Crystal record: CuRu2PtZn (C2/c)

This crystal was built from Pd3AuZn (C2/c) by replacing Pd by Cu, then replacing Au by Pt, then replacing 66.7% of the Cu by Ru in an ordered pattern.

How was it computed?
r2SCAN: meta-GGA DFT (our DFT code), gave the structure
HSE06: hybrid DFT (our DFT code), relaxed for itself
PBEsol: plane-wave DFT (our DFT code), relaxed for itself

Computing times, on virtual CPUs of a shared Intel Xeon server
Method | k-points | One run
r2SCAN (our DFT code) | 8×8×7 | 2.4 min on 2 CPUs
r2SCAN (VASP) | 8×8×7 | not given
PBEsol (our DFT code) | 8×8×7 | 2 min on 1 CPU
r2SCAN-L (VASP) | 8×8×7 | not given
r2SCAN+SOC (our DFT code) | 8×8×7 | 3 min on 4 CPUs
HSE06 (our DFT code) | 8×8×7 | 2.1 min on 12 CPUs
One run is the wall time to compute the 10-atom cell from scratch, at fixed geometry with those k-points, plus any analysis of its bands, orbitals and charges, which differs between methods.

HSE06 tends to make a metal's bands too wide and its moments too large, so a GGA is often nearer to measurement. The density of states is a broadened average over interpolated bands, and can be 20% or more from the value at the Fermi level itself.

What does the calculation predict?
Formation energy (eV/atom): r2SCAN gives 0.062, HSE06 gives 0.074, PBEsol gives 0.082
Volume per atom (Å³): r2SCAN gives 13.59, HSE06 gives 13.70, PBEsol gives 13.38
Bulk modulus (GPa): PBEsol gives 235
Density of states within 0.4 eV of E_F (states/eV per atom): r2SCAN gives 1.03, HSE06 gives 0.66, PBEsol gives 1.06
Shear modulus (GPa): PBEsol gives 81
Debye temperature from elasticity (K): PBEsol gives 350

It has no band gap in r2SCAN, and the states at the Fermi level are mainly Ru d. It has none in HSE06 either.

What is known of its stability?
At 0 K, PBEsol finds no imaginary vibration at the zone centre. In r2SCAN it is unstable against its elements.

Where are the atoms?
{"space_group": "C2/c (No. 15)", "abc_angstrom": [4.613, 13.346, 4.755], "angles": [90, 111.78, 90], "sites": [["Zn", "4e", 0, 0.6428, 0.25], ["Ru", "4e", 0, 0.0491, 0.25], ["Ru", "4e", 0, 0.2414, 0.25], ["Cu", "4e", 0, 0.4499, 0.25], ["Pt", "4e", 0, 0.1517, 0.75]]}